Relaxed structures: Cd8SeTe7

In Cd8SeTe7, every Cd atom was replaced by Mg, Zn or Hg. Each began in the structure of Cd8SeTe7, and the atoms and the lattice relaxed within its symmetry.

Cd8SeTe7 (Fmm2), relaxed in r2SCAN (VASP):
{"group": "Fmm2", "cell": {"a": 9.2, "b": 18.4, "c": 13.004}, "sites": [["Cd", "8b", 0.25, 0.25, 0.2479], ["Cd", "8c", 0, 0.1178, 0.9965], ["Cd", "8c", 0, 0.1265, 0.4992], ["Cd", "8d", 0.2395, 0, 0.7564], ["Se", "4a", 0, 0, 0.8749], ["Te", "4a", 0, 0, 0.3747], ["Te", "8c", 0, 0.2465, 0.8752], ["Te", "16e", 0.2496, 0.123, 0.125]]}

Cd8SeTe7 (Fmm2), relaxed in PBEsol (Quantum ESPRESSO):
{"group": "Fmm2", "cell": {"a": 9.123, "b": 18.244, "c": 12.894}, "sites": [["Cd", "8b", 0.25, 0.25, 0.2479], ["Cd", "8c", 0, 0.1178, 0.9965], ["Cd", "8c", 0, 0.1265, 0.4992], ["Cd", "8d", 0.2393, 0, 0.7564], ["Se", "4a", 0, 0, 0.875], ["Te", "4a", 0, 0, 0.3746], ["Te", "8c", 0, 0.2465, 0.8752], ["Te", "16e", 0.2495, 0.123, 0.125]]}

Mg8SeTe7 (Fmm2), relaxed in PBEsol (Quantum ESPRESSO):
{"group": "Fmm2", "cell": {"a": 9.013, "b": 18.034, "c": 12.73}, "sites": [["Mg", "8b", 0.25, 0.25, 0.2477], ["Mg", "8c", 0, 0.1161, 0.9953], ["Mg", "8c", 0, 0.1265, 0.4993], ["Mg", "8d", 0.2368, 0, 0.7576], ["Se", "4a", 0, 0, 0.8748], ["Te", "4a", 0, 0, 0.3741], ["Te", "8c", 0, 0.2458, 0.8756], ["Te", "16e", 0.2489, 0.1226, 0.1251]]}

Zn8SeTe7 (Fmm2), relaxed in PBEsol (Quantum ESPRESSO):
{"group": "Fmm2", "cell": {"a": 8.505, "b": 17.008, "c": 12.018}, "sites": [["Se", "4a", 0, 0, 0.8749], ["Te", "4a", 0, 0, 0.3747], ["Te", "8c", 0, 0.2464, 0.8752], ["Te", "16e", 0.2496, 0.123, 0.125], ["Zn", "8b", 0.25, 0.25, 0.248], ["Zn", "8c", 0, 0.117, 0.9959], ["Zn", "8c", 0, 0.1264, 0.4994], ["Zn", "8d", 0.2381, 0, 0.7567]]}

Hg8SeTe7 (Fmm2), relaxed in PBEsol (Quantum ESPRESSO):
{"group": "Fmm2", "cell": {"a": 9.163, "b": 18.318, "c": 12.956}, "sites": [["Hg", "8b", 0.25, 0.25, 0.2475], ["Hg", "8c", 0, 0.1185, 0.9977], ["Hg", "8c", 0, 0.1269, 0.4984], ["Hg", "8d", 0.2396, 0, 0.7566], ["Se", "4a", 0, 0, 0.8756], ["Te", "4a", 0, 0, 0.3747], ["Te", "8c", 0, 0.2464, 0.8747], ["Te", "16e", 0.2497, 0.123, 0.625]]}

Hg8SeTe7 (Fmm2), held on the lattice of Cd8SeTe7, relaxed in r2SCAN (VASP):
{"group": "Fmm2", "cell": {"a": 9.2, "b": 18.4, "c": 13.004}, "sites": [["Hg", "8b", 0.25, 0.25, 0.2471], ["Hg", "8c", 0, 0.1187, 0.9984], ["Hg", "8c", 0, 0.1274, 0.4979], ["Hg", "8d", 0.2404, 0, 0.7566], ["Se", "4a", 0, 0, 0.8758], ["Te", "4a", 0, 0, 0.3752], ["Te", "8c", 0, 0.2462, 0.8745], ["Te", "16e", 0.2494, 0.123, 0.625]]}

Hg8SeTe7 (Fmm2), held on the lattice of Cd8SeTe7, relaxed in PBEsol (Quantum ESPRESSO):
{"group": "Fmm2", "cell": {"a": 9.123, "b": 18.244, "c": 12.894}, "sites": [["Hg", "8b", 0.25, 0.25, 0.2472], ["Hg", "8c", 0, 0.1184, 0.9978], ["Hg", "8c", 0, 0.1271, 0.4982], ["Hg", "8d", 0.2396, 0, 0.7568], ["Se", "4a", 0, 0, 0.8758], ["Te", "4a", 0, 0, 0.3748], ["Te", "8c", 0, 0.2463, 0.8746], ["Te", "16e", 0.2497, 0.1229, 0.625]]}
